Relaxed structures: PbO2

In PbO2, one Pb atom in 8 was replaced by Sc, Fe or Ta. All runs used one cell of 24 atoms, in which the atoms and the lattice relaxed.

PbO2 (P42/mnm), relaxed in GAM (VASP):
{"group": "P4_2/mnm", "cell": {"a": 5.103, "c": 3.46}, "sites": [["O", "4g", 0.192, 0.192, 0.5], ["Pb", "2a", 0, 0, 0]]}

PbO2 (P42/mnm), relaxed in LDA+U (SIESTA):
{"group": "P4_2/mnm", "cell": {"a": 4.947, "c": 3.442}, "sites": [["O", "4g", 0.1916, 0.1916, 0.5], ["Pb", "2a", 0, 0, 0]]}

Sc substituting for Pb in PbO2 (P42/mnm), 1 in 8, spin-polarized, relaxed in r2SCAN (VASP):
{"group": "Immm", "cell": {"a": 7.024, "b": 7.053, "c": 13.571}, "sites": [["O", "4g", 0, 0.3006, 0], ["O", "4h", 0, 0.3063, 0.5], ["O", "8l", 0, 0.3067, 0.2488], ["O", "8m", 0.1914, 0, 0.1211], ["O", "8m", 0.1926, 0, 0.3745], ["Pb", "2c", 0, 0, 0.5], ["Pb", "4i", 0, 0, 0.2476], ["Pb", "4j", 0, 0.5, 0.1232], ["Pb", "4j", 0, 0.5, 0.3746], ["Sc", "2a", 0, 0, 0]]}

Sc substituting for Pb in PbO2 (P42/mnm), 1 in 8, spin-polarized, relaxed in PBEsol (VASP) (doubtful):
{"group": "Immm", "cell": {"a": 7.024, "b": 7.059, "c": 13.575}, "sites": [["O", "4g", 0, 0.3, 0], ["O", "4h", 0, 0.3064, 0.5], ["O", "8l", 0, 0.3072, 0.2484], ["O", "8m", 0.1912, 0, 0.1204], ["O", "8m", 0.192, 0, 0.3741], ["Pb", "2c", 0, 0, 0.5], ["Pb", "4i", 0, 0, 0.2467], ["Pb", "4j", 0, 0.5, 0.1223], ["Pb", "4j", 0, 0.5, 0.3743], ["Sc", "2a", 0, 0, 0]]}

Sc substituting for Pb in PbO2 (P42/mnm), 1 in 8, spin-polarized, relaxed in GAM (VASP) (doubtful):
{"group": "Immm", "cell": {"a": 7.163, "b": 7.197, "c": 13.756}, "sites": [["O", "4g", 0, 0.3003, 0], ["O", "4h", 0, 0.3067, 0.5], ["O", "8l", 0, 0.3075, 0.2486], ["O", "8m", 0.1906, 0, 0.1202], ["O", "8m", 0.1918, 0, 0.3743], ["Pb", "2c", 0, 0, 0.5], ["Pb", "4i", 0, 0, 0.2466], ["Pb", "4j", 0, 0.5, 0.1225], ["Pb", "4j", 0, 0.5, 0.3745], ["Sc", "2a", 0, 0, 0]]}

Sc substituting for Pb in PbO2 (P42/mnm), 1 in 8, spin-polarized, relaxed in LDA+U (SIESTA) (doubtful):
{"group": "Immm", "cell": {"a": 6.955, "b": 6.99, "c": 13.64}, "sites": [["O", "4g", 0, 0.2985, 0], ["O", "4h", 0, 0.3071, 0.5], ["O", "8l", 0, 0.308, 0.2483], ["O", "8m", 0.1895, 0, 0.1189], ["O", "8m", 0.1911, 0, 0.3739], ["Pb", "2c", 0, 0, 0.5], ["Pb", "4i", 0, 0, 0.2462], ["Pb", "4j", 0, 0.5, 0.1218], ["Pb", "4j", 0, 0.5, 0.3743], ["Sc", "2a", 0, 0, 0]]}

Fe substituting for Pb in PbO2 (P42/mnm), 1 in 8, spin-polarized, relaxed in r2SCAN (VASP):
{"group": "Immm", "cell": {"a": 6.978, "b": 6.997, "c": 13.344}, "sites": [["Fe", "2a", 0, 0, 0], ["O", "4g", 0, 0.2893, 0], ["O", "4h", 0, 0.3039, 0.5], ["O", "8l", 0, 0.3085, 0.2514], ["O", "8m", 0.1788, 0, 0.1062], ["O", "8m", 0.1927, 0, 0.3719], ["Pb", "2c", 0, 0, 0.5], ["Pb", "4i", 0, 0, 0.2425], ["Pb", "4j", 0, 0.5, 0.1221], ["Pb", "4j", 0, 0.5, 0.3775]]}

Fe substituting for Pb in PbO2 (P42/mnm), 1 in 8, spin-polarized, relaxed in PBEsol (VASP):
{"group": "Immm", "cell": {"a": 6.988, "b": 7.007, "c": 13.327}, "sites": [["Fe", "2a", 0, 0, 0], ["O", "4g", 0, 0.2879, 0], ["O", "4h", 0, 0.3043, 0.5], ["O", "8l", 0, 0.3089, 0.2512], ["O", "8m", 0.1774, 0, 0.1047], ["O", "8m", 0.1922, 0, 0.3719], ["Pb", "2c", 0, 0, 0.5], ["Pb", "4i", 0, 0, 0.2424], ["Pb", "4j", 0, 0.5, 0.1216], ["Pb", "4j", 0, 0.5, 0.3774]]}

Fe substituting for Pb in PbO2 (P42/mnm), 1 in 8, spin-polarized, relaxed in GAM (VASP) (doubtful):
{"group": "Immm", "cell": {"a": 7.197, "b": 7.237, "c": 13.428}, "sites": [["Fe", "2a", 0, 0, 0], ["O", "4g", 0, 0.301, 0], ["O", "4h", 0, 0.3056, 0.5], ["O", "8l", 0, 0.309, 0.2509], ["O", "8m", 0.178, 0, 0.108], ["O", "8m", 0.1911, 0, 0.3718], ["Pb", "2c", 0, 0, 0.5], ["Pb", "4i", 0, 0, 0.2443], ["Pb", "4j", 0, 0.5, 0.1218], ["Pb", "4j", 0, 0.5, 0.377]]}

Fe substituting for Pb in PbO2 (P42/mnm), 1 in 8, spin-polarized, relaxed in LDA+U (SIESTA) (doubtful):
{"group": "Immm", "cell": {"a": 6.952, "b": 6.991, "c": 13.343}, "sites": [["Fe", "2a", 0, 0, 0], ["O", "4g", 0, 0.2946, 0], ["O", "4h", 0, 0.305, 0.5], ["O", "8l", 0, 0.309, 0.2505], ["O", "8m", 0.1787, 0, 0.1065], ["O", "8m", 0.1909, 0, 0.3712], ["Pb", "2c", 0, 0, 0.5], ["Pb", "4i", 0, 0, 0.2428], ["Pb", "4j", 0, 0.5, 0.1207], ["Pb", "4j", 0, 0.5, 0.3767]]}

Ta substituting for Pb in PbO2 (P42/mnm), 1 in 8, relaxed in r2SCAN (VASP):
{"group": "Immm", "cell": {"a": 7.011, "b": 7.061, "c": 13.611}, "sites": [["O", "4e", 0.2091, 0.5, 0.5], ["O", "4f", 0.1947, 0.5, 0], ["O", "8l", 0, 0.1842, 0.1116], ["O", "8l", 0, 0.196, 0.3745], ["O", "8m", 0.1935, 0.5, 0.2489], ["Pb", "2c", 0, 0, 0.5], ["Pb", "4i", 0, 0, 0.2484], ["Pb", "4j", 0, 0.5, 0.1232], ["Pb", "4j", 0, 0.5, 0.3764], ["Ta", "2a", 0, 0, 0]]}

Ta substituting for Pb in PbO2 (P42/mnm), 1 in 8, relaxed in PBEsol (VASP):
{"group": "Immm", "cell": {"a": 7.012, "b": 7.063, "c": 13.596}, "sites": [["O", "4e", 0.2092, 0.5, 0.5], ["O", "4f", 0.1944, 0.5, 0], ["O", "8l", 0, 0.184, 0.1114], ["O", "8l", 0, 0.1954, 0.3745], ["O", "8m", 0.1931, 0.5, 0.2493], ["Pb", "2c", 0, 0, 0.5], ["Pb", "4i", 0, 0, 0.2483], ["Pb", "4j", 0, 0.5, 0.1234], ["Pb", "4j", 0, 0.5, 0.3767], ["Ta", "2a", 0, 0, 0]]}

Ta substituting for Pb in PbO2 (P42/mnm), 1 in 8, relaxed in GAM (VASP):
{"group": "Immm", "cell": {"a": 7.143, "b": 7.202, "c": 13.775}, "sites": [["O", "4e", 0.21, 0.5, 0.5], ["O", "4f", 0.1944, 0.5, 0], ["O", "8l", 0, 0.182, 0.11], ["O", "8l", 0, 0.1952, 0.3744], ["O", "8m", 0.1927, 0.5, 0.249], ["Pb", "2c", 0, 0, 0.5], ["Pb", "4i", 0, 0, 0.2481], ["Pb", "4j", 0, 0.5, 0.123], ["Pb", "4j", 0, 0.5, 0.3765], ["Ta", "2a", 0, 0, 0]]}

Ta substituting for Pb in PbO2 (P42/mnm), 1 in 8, relaxed in LDA+U (SIESTA):
{"group": "Immm", "cell": {"a": 6.949, "b": 6.993, "c": 13.655}, "sites": [["O", "4e", 0.2096, 0.5, 0.5], ["O", "4f", 0.1937, 0.5, 0], ["O", "8l", 0, 0.183, 0.1103], ["O", "8l", 0, 0.194, 0.3743], ["O", "8m", 0.1919, 0.5, 0.2497], ["Pb", "2c", 0, 0, 0.5], ["Pb", "4i", 0, 0, 0.2475], ["Pb", "4j", 0, 0.5, 0.1235], ["Pb", "4j", 0, 0.5, 0.3773], ["Ta", "2a", 0, 0, 0]]}
